Orthorhombic Mn2Si3Ge from first principles

This crystal was modelled from MnSi2 (I4/mmm) by replacing 25% of the Si by Ge in an ordered pattern.

How was it computed?
VASP relaxed the cell in PBEsol, with PBE PAW potentials (Si, Mn_pv, Ge_d), a 500 eV cutoff, Gaussian smearing of 0.1 eV. That geometry also served for the hybrid HSE12s (our DFT code).

Computing times, on virtual CPUs of a shared AMD EPYC server
Method | k-points | One run
PBEsol (VASP) | 10×10×9 | not given
MS0 (VASP) | 10×10×9 | not given
r2SCAN (our DFT code) | 10×10×9 | 90 s on 1 CPU
HSE12s (our DFT code) | 8×8×7 | 86 s on 6 CPUs
PBEsol+DMFT (w2dynamics) | 10×10×10 | not given
One run is the wall time to compute the 6-atom cell from scratch, at fixed geometry with those k-points, plus any analysis of its bands, orbitals and charges, which differs between methods. DMFT's k-points and times are for primitive cells, which can have fewer atoms, and one run covers its bands and all the iterations of its loop.

The formation energy's elemental references include antiferromagnetic fcc Mn. The anisotropy is the energy with the spins across an axis, as a mean over such directions, less that with them along it. Here that axis is the orthorhombic axis of 7.43 Å. It is the spin-orbit part alone, with no dipolar or shape energy, for a perfectly ordered crystal at 0 K, from the magnetic force theorem on a finer k-mesh than the one listed (in the first method, 17×17×15). In tests on 17 metals, PBEsol gave the measured sign for 16, but came within a factor of two for only 10. HSE12s tends to make a metal's bands too wide and its moments too large, so a GGA is often nearer to measurement. HSE12s is a refit of the screened hybrid HSE06, with more exact exchange of half the range. Bulk Mn2Si3Ge was computed with parallel spins. At its relaxed geometry under PBEsol, the lower of two antiparallel starts ends within 15 meV per magnetic atom, so the true order is left open.

Where are the atoms?
The crystal is orthorhombic (Amm2). Its primitive cell in extended XYZ format, in Å:
6
Lattice="-1.555 -1.555 -3.7164 1.555 1.555 -3.7164 3.1073 -3.1073 0" pbc="T T T"
Ge 1.554 -1.554 -1.206
Si 0 0 -4.933
Si 0 0 -2.539
Si 1.554 -1.554 -6.215
Mn 0 0 -7.398
Mn 1.554 -1.554 -3.724

What is known of its stability?
At 0 K, r2SCAN in our DFT code finds no imaginary vibration at the zone centre. Its PBEsol energy of mixing from MnSi2 and MnGe2 in the I4/mmm structure is +29 meV/atom.

What does the calculation predict?
Method | Formation energy (eV/atom) | Spin moment per atom (μB) | Volume per atom (Å³) | Magnetocrystalline anisotropy (positive for an easy axis), in meV/atom
PBEsol | −0.302 | 0.31 | 11.97 | 0.010
HSE12s | n/a | 0.74 | n/a | n/a

It has no band gap in PBEsol, and the states at the Fermi level are mainly Mn d. It has none in HSE12s either. r2SCAN in our DFT code disagrees on the formation energy, giving −0.055 eV/atom. Dynamical mean-field theory (PBEsol+DMFT in w2dynamics; U = 6 eV and J = 0.76 eV on Mn d) describes the paramagnet at 600 K. Such results depend on U and J. The paramagnet is a bad metal, in which d electrons of Mn scatter too strongly to form quasiparticles, so it has no mass enhancement. It has unscreened d moments of up to 0.9 μB.